Relaxed structures: Y2FeAlO6

Hydrostatic pressure was applied to Y2FeAlO6. The atoms and the lattice relaxed at each pressure.

Y2FeAlO6 (Fm-3m), at 5 GPa, spin-polarized, relaxed in PBE (Quantum ESPRESSO):
{"group": "Fm-3m", "cell": {"a": 7.39}, "sites": [["Al", "4a", 0, 0, 0], ["Fe", "4b", 0, 0, 0.5], ["O", "24e", 0, 0, 0.2484], ["Y", "8c", 0.25, 0.25, 0.25]]}

Y2FeAlO6 (Fm-3m), at 10 GPa, spin-polarized, relaxed in PBE (Quantum ESPRESSO):
{"group": "Fm-3m", "cell": {"a": 7.338}, "sites": [["Al", "4a", 0, 0, 0], ["Fe", "4b", 0, 0, 0.5], ["O", "24e", 0, 0, 0.2484], ["Y", "8c", 0.25, 0.25, 0.25]]}

Y2FeAlO6 (Fm-3m), at 20 GPa, spin-polarized, relaxed in PBE (Quantum ESPRESSO):
{"group": "Fm-3m", "cell": {"a": 7.246}, "sites": [["Al", "4a", 0, 0, 0], ["Fe", "4b", 0, 0, 0.5], ["O", "24e", 0, 0, 0.2483], ["Y", "8c", 0.25, 0.25, 0.25]]}
